Crystal record: Ga5PAs2Sb2 (Cm)

The starting structure is that of GaAs (F-43m), with 2/5 of the As replaced by Sb and 1/5 of the As replaced by P in one ordered arrangement.

How was it computed?
The geometry is from PBE (VASP, 450 eV cutoff) under symmetry constraints. Single-point runs followed with the hybrid PBEsol0 (VASP) and mBJ (VASP). Values from the machine-learned potential MACE-MPA-0 follow a separate relaxation.

Computing times, on virtual CPUs of a shared server
Method | k-points | One run
PBE (VASP) | 6×5×6 | 4 min on 2 CPUs
mBJ (VASP) | 6×5×6 | 15 min on 6 CPUs
PBEsol0 (VASP) | 3×3×3 | 6.8 min on 16 CPUs
MACE-MPA-0 | n/a | under 1 s on 1 CPU
One run is the wall time to compute the 10-atom cell from scratch, at fixed geometry with those k-points, plus any analysis of its bands, orbitals and charges, which differs between methods.

The formation energy's elemental references include orthorhombic P.

Where are the atoms?
The crystal is monoclinic (Cm). Its primitive cell in extended XYZ format, in Å:
10
Lattice="0 4.1648 0 -1.6011 0 5.6572 10.8092 -2.0824 0.0004" pbc="T T T"
P 0.809 0 4.82
Ga -1.488 0 5.538
Ga 1.285 2.082 3.583
Ga 3.781 0 1.135
Ga 5.253 2.082 4.395
Ga 7.988 0 2.315
As 3.561 2.082 2.547
As 7.645 2.082 3.671
Sb -0.315 2.082 1.44
Sb 6.313 0 0.258

What is known of its stability?
At 0 K, MACE-MPA-0 finds no imaginary vibration in a supercell of 80 atoms.

What does the calculation predict?
Property | Method and value
Band gap (eV) | PBE gives 0.00, PBEsol0 gives 1.28, mBJ gives 0.78
Formation energy (eV/atom) | PBE gives −0.254, MACE-MPA-0 gives −0.266
Volume per atom (Å³) | PBE gives 25.47, MACE-MPA-0 gives 25.30
Bulk modulus (GPa) | MACE-MPA-0 gives 57
Harmonic-mean electron mass (m_e) | mBJ gives 0.068
Harmonic-mean hole mass (m_e) | mBJ gives 0.14

It has no band gap in PBE.